Relaxed structures: Mg2Ga2S5

Biaxial strain was applied to Mg2Ga2S5 in the (0001) plane. Positive strain is tensile. Indices refer to the conventional cell of the ordered crystal (P-3m1). The atoms and the rest of the lattice relaxed, so that the only stress is the imposed one.

Mg2Ga2S5 (P-3m1), relaxed in HSE06+D3 (VASP):
{"group": "P-3m1", "cell": {"a": 3.687, "c": 15.312}, "sites": [["Ga", "2d", "1/3", "2/3", 0.6728], ["Mg", "2d", "1/3", "2/3", 0.098], ["S", "1a", 0, 0, 0], ["S", "2d", "1/3", "2/3", 0.3918], ["S", "2d", "1/3", "2/3", 0.815]]}

Mg2Ga2S5 (P-3m1), relaxed in rev-vdW-DF2 (Quantum ESPRESSO):
{"group": "P-3m1", "cell": {"a": 3.714, "c": 15.233}, "sites": [["Ga", "2d", "1/3", "2/3", 0.6685], ["Mg", "2d", "1/3", "2/3", 0.0996], ["S", "1a", 0, 0, 0], ["S", "2d", "1/3", "2/3", 0.3978], ["S", "2d", "1/3", "2/3", 0.8129]]}

Mg2Ga2S5 (P-3m1), relaxed in r2SCAN+D3(BJ) (VASP):
{"group": "P-3m1", "cell": {"a": 3.679, "c": 15.174}, "sites": [["Ga", "2d", "1/3", "2/3", 0.6697], ["Mg", "2d", "1/3", "2/3", 0.0989], ["S", "1a", 0, 0, 0], ["S", "2d", "1/3", "2/3", 0.3957], ["S", "2d", "1/3", "2/3", 0.8131]]}

Mg2Ga2S5 (P-3m1), relaxed in BEEF-vdW (VASP):
{"group": "P-3m1", "cell": {"a": 3.743, "c": 15.704}, "sites": [["Ga", "2d", "1/3", "2/3", 0.6773], ["Mg", "2d", "1/3", "2/3", 0.0969], ["S", "1a", 0, 0, 0], ["S", "2d", "1/3", "2/3", 0.387], ["S", "2d", "1/3", "2/3", 0.818]]}

Mg2Ga2S5 (P-3m1), relaxed in sX-LDA (VASP):
{"group": "P-3m1", "cell": {"a": 3.657, "c": 15.019}, "sites": [["Ga", "2d", "1/3", "2/3", 0.6699], ["Mg", "2d", "1/3", "2/3", 0.0986], ["S", "1a", 0, 0, 0], ["S", "2d", "1/3", "2/3", 0.3961], ["S", "2d", "1/3", "2/3", 0.8146]]}

Mg2Ga2S5 (P-3m1), -2% biaxial strain in the (0001) plane, relaxed in HSE06+D3 (VASP):
{"group": "P-3m1", "cell": {"a": 3.613, "c": 15.475}, "sites": [["Ga", "2d", "1/3", "2/3", 0.6739], ["Mg", "2d", "1/3", "2/3", 0.0978], ["S", "1a", 0, 0, 0], ["S", "2d", "1/3", "2/3", 0.3922], ["S", "2d", "1/3", "2/3", 0.8143]]}

Mg2Ga2S5 (P-3m1), -2% biaxial strain in the (0001) plane, relaxed in rev-vdW-DF2 (Quantum ESPRESSO):
{"group": "P-3m1", "cell": {"a": 3.64, "c": 15.392}, "sites": [["Ga", "2d", "1/3", "2/3", 0.6697], ["Mg", "2d", "1/3", "2/3", 0.0993], ["S", "1a", 0, 0, 0], ["S", "2d", "1/3", "2/3", 0.3982], ["S", "2d", "1/3", "2/3", 0.8121]]}

Mg2Ga2S5 (P-3m1), -2% biaxial strain in the (0001) plane, relaxed in r2SCAN+D3(BJ) (VASP):
{"group": "P-3m1", "cell": {"a": 3.605, "c": 15.305}, "sites": [["Ga", "2d", "1/3", "2/3", 0.6702], ["Mg", "2d", "1/3", "2/3", 0.0989], ["S", "1a", 0, 0, 0], ["S", "2d", "1/3", "2/3", 0.3968], ["S", "2d", "1/3", "2/3", 0.8121]]}

Mg2Ga2S5 (P-3m1), -2% biaxial strain in the (0001) plane, relaxed in BEEF-vdW (VASP):
{"group": "P-3m1", "cell": {"a": 3.669, "c": 15.839}, "sites": [["Ga", "2d", "1/3", "2/3", 0.678], ["Mg", "2d", "1/3", "2/3", 0.0968], ["S", "1a", 0, 0, 0], ["S", "2d", "1/3", "2/3", 0.3878], ["S", "2d", "1/3", "2/3", 0.817]]}

Mg2Ga2S5 (P-3m1), -2% biaxial strain in the (0001) plane, relaxed in sX-LDA (VASP):
{"group": "P-3m1", "cell": {"a": 3.583, "c": 15.197}, "sites": [["Ga", "2d", "1/3", "2/3", 0.6714], ["Mg", "2d", "1/3", "2/3", 0.0983], ["S", "1a", 0, 0, 0], ["S", "2d", "1/3", "2/3", 0.3963], ["S", "2d", "1/3", "2/3", 0.814]]}

Mg2Ga2S5 (P-3m1), -1% biaxial strain in the (0001) plane, relaxed in HSE06+D3 (VASP):
{"group": "P-3m1", "cell": {"a": 3.65, "c": 15.378}, "sites": [["Ga", "2d", "1/3", "2/3", 0.673], ["Mg", "2d", "1/3", "2/3", 0.098], ["S", "1a", 0, 0, 0], ["S", "2d", "1/3", "2/3", 0.3924], ["S", "2d", "1/3", "2/3", 0.8145]]}

Mg2Ga2S5 (P-3m1), -1% biaxial strain in the (0001) plane, relaxed in rev-vdW-DF2 (Quantum ESPRESSO):
{"group": "P-3m1", "cell": {"a": 3.677, "c": 15.313}, "sites": [["Ga", "2d", "1/3", "2/3", 0.6691], ["Mg", "2d", "1/3", "2/3", 0.0994], ["S", "1a", 0, 0, 0], ["S", "2d", "1/3", "2/3", 0.398], ["S", "2d", "1/3", "2/3", 0.8125]]}

Mg2Ga2S5 (P-3m1), -1% biaxial strain in the (0001) plane, relaxed in r2SCAN+D3(BJ) (VASP):
{"group": "P-3m1", "cell": {"a": 3.642, "c": 15.245}, "sites": [["Ga", "2d", "1/3", "2/3", 0.6701], ["Mg", "2d", "1/3", "2/3", 0.0989], ["S", "1a", 0, 0, 0], ["S", "2d", "1/3", "2/3", 0.3961], ["S", "2d", "1/3", "2/3", 0.8127]]}

Mg2Ga2S5 (P-3m1), -1% biaxial strain in the (0001) plane, relaxed in BEEF-vdW (VASP):
{"group": "P-3m1", "cell": {"a": 3.706, "c": 15.769}, "sites": [["Ga", "2d", "1/3", "2/3", 0.6776], ["Mg", "2d", "1/3", "2/3", 0.0969], ["S", "1a", 0, 0, 0], ["S", "2d", "1/3", "2/3", 0.3874], ["S", "2d", "1/3", "2/3", 0.8174]]}

Mg2Ga2S5 (P-3m1), -1% biaxial strain in the (0001) plane, relaxed in sX-LDA (VASP):
{"group": "P-3m1", "cell": {"a": 3.619, "c": 15.109}, "sites": [["Ga", "2d", "1/3", "2/3", 0.6707], ["Mg", "2d", "1/3", "2/3", 0.0985], ["S", "1a", 0, 0, 0], ["S", "2d", "1/3", "2/3", 0.3962], ["S", "2d", "1/3", "2/3", 0.8143]]}

Mg2Ga2S5 (P-3m1), +1% biaxial strain in the (0001) plane, relaxed in HSE06+D3 (VASP):
{"group": "P-3m1", "cell": {"a": 3.724, "c": 15.245}, "sites": [["Ga", "2d", "1/3", "2/3", 0.6725], ["Mg", "2d", "1/3", "2/3", 0.0981], ["S", "1a", 0, 0, 0], ["S", "2d", "1/3", "2/3", 0.3913], ["S", "2d", "1/3", "2/3", 0.8155]]}

Mg2Ga2S5 (P-3m1), +1% biaxial strain in the (0001) plane, relaxed in rev-vdW-DF2 (Quantum ESPRESSO):
{"group": "P-3m1", "cell": {"a": 3.751, "c": 15.152}, "sites": [["Ga", "2d", "1/3", "2/3", 0.668], ["Mg", "2d", "1/3", "2/3", 0.0997], ["S", "1a", 0, 0, 0], ["S", "2d", "1/3", "2/3", 0.3977], ["S", "2d", "1/3", "2/3", 0.8133]]}

Mg2Ga2S5 (P-3m1), +1% biaxial strain in the (0001) plane, relaxed in r2SCAN+D3(BJ) (VASP):
{"group": "P-3m1", "cell": {"a": 3.716, "c": 15.109}, "sites": [["Ga", "2d", "1/3", "2/3", 0.6695], ["Mg", "2d", "1/3", "2/3", 0.099], ["S", "1a", 0, 0, 0], ["S", "2d", "1/3", "2/3", 0.3951], ["S", "2d", "1/3", "2/3", 0.8136]]}

Mg2Ga2S5 (P-3m1), +1% biaxial strain in the (0001) plane, relaxed in BEEF-vdW (VASP):
{"group": "P-3m1", "cell": {"a": 3.781, "c": 15.644}, "sites": [["Ga", "2d", "1/3", "2/3", 0.6772], ["Mg", "2d", "1/3", "2/3", 0.097], ["S", "1a", 0, 0, 0], ["S", "2d", "1/3", "2/3", 0.3864], ["S", "2d", "1/3", "2/3", 0.8185]]}

Mg2Ga2S5 (P-3m1), +1% biaxial strain in the (0001) plane, relaxed in sX-LDA (VASP):
{"group": "P-3m1", "cell": {"a": 3.692, "c": 14.929}, "sites": [["Ga", "2d", "1/3", "2/3", 0.6691], ["Mg", "2d", "1/3", "2/3", 0.0989], ["S", "1a", 0, 0, 0], ["S", "2d", "1/3", "2/3", 0.3961], ["S", "2d", "1/3", "2/3", 0.8148]]}

Mg2Ga2S5 (P-3m1), +2% biaxial strain in the (0001) plane, relaxed in HSE06+D3 (VASP):
{"group": "P-3m1", "cell": {"a": 3.76, "c": 15.185}, "sites": [["Ga", "2d", "1/3", "2/3", 0.6723], ["Mg", "2d", "1/3", "2/3", 0.0982], ["S", "1a", 0, 0, 0], ["S", "2d", "1/3", "2/3", 0.3906], ["S", "2d", "1/3", "2/3", 0.816]]}

Mg2Ga2S5 (P-3m1), +2% biaxial strain in the (0001) plane, relaxed in rev-vdW-DF2 (Quantum ESPRESSO):
{"group": "P-3m1", "cell": {"a": 3.789, "c": 15.07}, "sites": [["Ga", "2d", "1/3", "2/3", 0.6673], ["Mg", "2d", "1/3", "2/3", 0.0999], ["S", "1a", 0, 0, 0], ["S", "2d", "1/3", "2/3", 0.3976], ["S", "2d", "1/3", "2/3", 0.8136]]}

Mg2Ga2S5 (P-3m1), +2% biaxial strain in the (0001) plane, relaxed in r2SCAN+D3(BJ) (VASP):
{"group": "P-3m1", "cell": {"a": 3.753, "c": 15.003}, "sites": [["Ga", "2d", "1/3", "2/3", 0.6682], ["Mg", "2d", "1/3", "2/3", 0.0994], ["S", "1a", 0, 0, 0], ["S", "2d", "1/3", "2/3", 0.3957], ["S", "2d", "1/3", "2/3", 0.8136]]}

Mg2Ga2S5 (P-3m1), +2% biaxial strain in the (0001) plane, relaxed in BEEF-vdW (VASP):
{"group": "P-3m1", "cell": {"a": 3.818, "c": 15.582}, "sites": [["Ga", "2d", "1/3", "2/3", 0.677], ["Mg", "2d", "1/3", "2/3", 0.0971], ["S", "1a", 0, 0, 0], ["S", "2d", "1/3", "2/3", 0.3859], ["S", "2d", "1/3", "2/3", 0.8191]]}

Mg2Ga2S5 (P-3m1), +2% biaxial strain in the (0001) plane, relaxed in sX-LDA (VASP):
{"group": "P-3m1", "cell": {"a": 3.729, "c": 14.846}, "sites": [["Ga", "2d", "1/3", "2/3", 0.6685], ["Mg", "2d", "1/3", "2/3", 0.0991], ["S", "1a", 0, 0, 0], ["S", "2d", "1/3", "2/3", 0.396], ["S", "2d", "1/3", "2/3", 0.8152]]}

Mg2Ga2S5 (P-3m1), +2% biaxial strain in the (0001) plane, other dimensions held, relaxed in HSE06+D3 (VASP):
{"group": "P-3m1", "cell": {"a": 3.76, "c": 15.313}, "sites": [["Ga", "2d", "1/3", "2/3", 0.6745], ["Mg", "2d", "1/3", "2/3", 0.0976], ["S", "1a", 0, 0, 0], ["S", "2d", "1/3", "2/3", 0.3881], ["S", "2d", "1/3", "2/3", 0.8171]]}

Mg2Ga2S5 (P-3m1), +2% biaxial strain in the (0001) plane, other dimensions held, relaxed in rev-vdW-DF2 (Quantum ESPRESSO):
{"group": "P-3m1", "cell": {"a": 3.789, "c": 15.233}, "sites": [["Ga", "2d", "1/3", "2/3", 0.6699], ["Mg", "2d", "1/3", "2/3", 0.0992], ["S", "1a", 0, 0, 0], ["S", "2d", "1/3", "2/3", 0.3947], ["S", "2d", "1/3", "2/3", 0.8148]]}

Mg2Ga2S5 (P-3m1), +2% biaxial strain in the (0001) plane, other dimensions held, relaxed in r2SCAN+D3(BJ) (VASP):
{"group": "P-3m1", "cell": {"a": 3.753, "c": 15.178}, "sites": [["Ga", "2d", "1/3", "2/3", 0.6708], ["Mg", "2d", "1/3", "2/3", 0.0987], ["S", "1a", 0, 0, 0], ["S", "2d", "1/3", "2/3", 0.3927], ["S", "2d", "1/3", "2/3", 0.8147]]}

Mg2Ga2S5 (P-3m1), +2% biaxial strain in the (0001) plane, other dimensions held, relaxed in BEEF-vdW (VASP):
{"group": "P-3m1", "cell": {"a": 3.818, "c": 15.704}, "sites": [["Ga", "2d", "1/3", "2/3", 0.6786], ["Mg", "2d", "1/3", "2/3", 0.0966], ["S", "1a", 0, 0, 0], ["S", "2d", "1/3", "2/3", 0.384], ["S", "2d", "1/3", "2/3", 0.8198]]}

Mg2Ga2S5 (P-3m1), +2% biaxial strain in the (0001) plane, other dimensions held, relaxed in sX-LDA (VASP):
{"group": "P-3m1", "cell": {"a": 3.729, "c": 15.003}, "sites": [["Ga", "2d", "1/3", "2/3", 0.6712], ["Mg", "2d", "1/3", "2/3", 0.0983], ["S", "1a", 0, 0, 0], ["S", "2d", "1/3", "2/3", 0.3928], ["S", "2d", "1/3", "2/3", 0.8165]]}
